Relaxed structures: PtPdSi2

Films of PtPdSi2 with (100) faces were cut to different thicknesses. Each has the bulk's composition, and bare surfaces. Indices refer to the conventional cell of the ordered crystal (Pmn21). The in-plane lattice was held at the bulk's, and all atoms relaxed.

The (100) surface of PtPdSi2 (Pmn21), 3.6 Å film, relaxed in PBEsol (Quantum ESPRESSO):
8
Lattice="5.5443 0 0 0 5.9654 0 0 0 14.7796" pbc="T T F"
Si 0 -0.001 6.105
Si 2.772 2.983 6.105
Pt 1.386 1.491 7.389
Pd 4.158 1.491 7.389
Pd 1.386 4.474 7.39
Pt 4.158 4.474 7.39
Si 2.772 0.001 8.674
Si 0 2.982 8.674

The (100) surface of PtPdSi2 (Pmn21), 5.3 Å film, relaxed in PBEsol (Quantum ESPRESSO):
12
Lattice="5.5443 0 0 0 5.9654 0 0 0 16.5592" pbc="T T F"
Si 5.135 0.36 6.62
Si 2.373 2.62 6.58
Pd 1.436 4.811 6.643
Pt 4.208 4.138 6.687
Pt 1.367 1.183 8.28
Pd 4.131 1.802 8.28
Si 0.354 3.454 8.28
Si 3.111 5.494 8.28
Si 5.135 0.36 9.939
Pt 4.208 4.138 9.872
Pd 1.436 4.811 9.916
Si 2.373 2.62 9.979
